Relaxed structures: ZnB4O7

In ZnB4O7, every Zn atom was replaced by Ca or Hg. Each began in the structure of ZnB4O7, and the atoms and the lattice relaxed within its symmetry.

ZnB4O7 (Cmcm), relaxed in PBEsol (VASP):
{"group": "Cmcm", "cell": {"a": 10.822, "b": 6.489, "c": 5.173}, "sites": [["B", "8e", 0.2025, 0.5, 0], ["B", "8g", 0.1175, 0.191, 0.75], ["O", "4c", 0, 0.0768, 0.75], ["O", "8g", 0.2203, 0.0236, 0.75], ["O", "16h", 0.1278, 0.3165, 0.5218], ["Zn", "4c", 0, 0.2341, 0.25]]}

HgB4O7 (Cmcm), relaxed in r2SCAN (VASP):
{"group": "Cmcm", "cell": {"a": 11.05, "b": 6.834, "c": 5.334}, "sites": [["B", "8e", 0.2125, 0.5, 0], ["B", "8g", 0.1222, 0.2128, 0.75], ["Hg", "4c", 0, 0.2164, 0.25], ["O", "4c", 0, 0.1216, 0.75], ["O", "8g", 0.2114, 0.0315, 0.75], ["O", "16h", 0.1409, 0.3279, 0.5308]]}

HgB4O7 (Cmcm), relaxed in MS1 (VASP):
{"group": "Cmcm", "cell": {"a": 11.064, "b": 6.844, "c": 5.355}, "sites": [["B", "8e", 0.2122, 0.5, 0], ["B", "8g", 0.1221, 0.2126, 0.75], ["Hg", "4c", 0, 0.2181, 0.25], ["O", "4c", 0, 0.121, 0.75], ["O", "8g", 0.2121, 0.0326, 0.75], ["O", "16h", 0.1405, 0.328, 0.5316]]}
